Relaxed structures: PtNi3

Films of PtNi3 with (001) faces were cut to different thicknesses. Each has the bulk's composition, and bare surfaces. The in-plane lattice was held at the bulk's, and all atoms relaxed.

PtNi3 (C2/c), spin-polarized, relaxed in PBE (Quantum ESPRESSO):
{"group": "C2/c", "cell": {"a": 5.158, "b": 10.339, "c": 4.467, "beta": 124.75}, "sites": [["Ni", "4e", 0, 0.0577, 0.75], ["Ni", "4e", 0, 0.1845, 0.25], ["Ni", "4e", 0, 0.4371, 0.25], ["Pt", "4e", 0, 0.3179, 0.75]]}

The (001) surface of PtNi3 (C2/c), 3.7 Å film, spin-polarized, relaxed in PBE (Quantum ESPRESSO):
8
Lattice="5.1583 0 0 -2.5792 5.1696 0 0 0 14.8364" pbc="T T F"
Pt 4.512 0.677 6.484
Ni 1.968 0.665 6.601
Ni -0.574 3.228 6.603
Ni 1.955 3.205 6.608
Ni 3.223 1.942 8.233
Ni 0.695 1.965 8.229
Ni 0.681 4.504 8.235
Pt -1.863 4.493 8.352

The (001) surface of PtNi3 (C2/c), 5.5 Å film, spin-polarized, relaxed in PBE (Quantum ESPRESSO):
12
Lattice="5.1583 0 0 -2.5792 5.1696 0 0 0 16.6727" pbc="T T F"
Pt 4.496 0.691 6.461
Ni 1.969 0.689 6.59
Ni -0.545 3.22 6.616
Ni 1.95 3.183 6.623
Ni 3.268 1.933 8.336
Ni 0.689 1.959 8.336
Pt -1.891 4.498 8.336
Ni 0.689 4.518 8.336
Ni -0.573 3.183 10.049
Ni 4.566 0.689 10.083
Ni 1.922 3.22 10.056
Pt 2.039 0.691 10.211

The (001) surface of PtNi3 (C2/c), 7.3 Å film, spin-polarized, relaxed in PBE (Quantum ESPRESSO):
16
Lattice="5.1583 0 0 -2.5792 5.1696 0 0 0 18.5091" pbc="T T F"
Pt 4.498 0.7 6.471
Ni 1.978 0.69 6.608
Ni -0.533 3.223 6.604
Ni 1.945 3.16 6.613
Ni 3.28 1.936 8.344
Ni 0.687 1.968 8.348
Pt -1.893 4.481 8.305
Ni 0.695 4.501 8.326
Pt 1.998 0.688 10.204
Ni 4.568 0.668 10.183
Ni -0.582 3.202 10.161
Ni 1.984 3.233 10.166
Ni 0.638 1.947 11.906
Ni 3.319 2.01 11.896
Ni -1.873 4.48 11.901
Pt 0.766 4.47 12.038
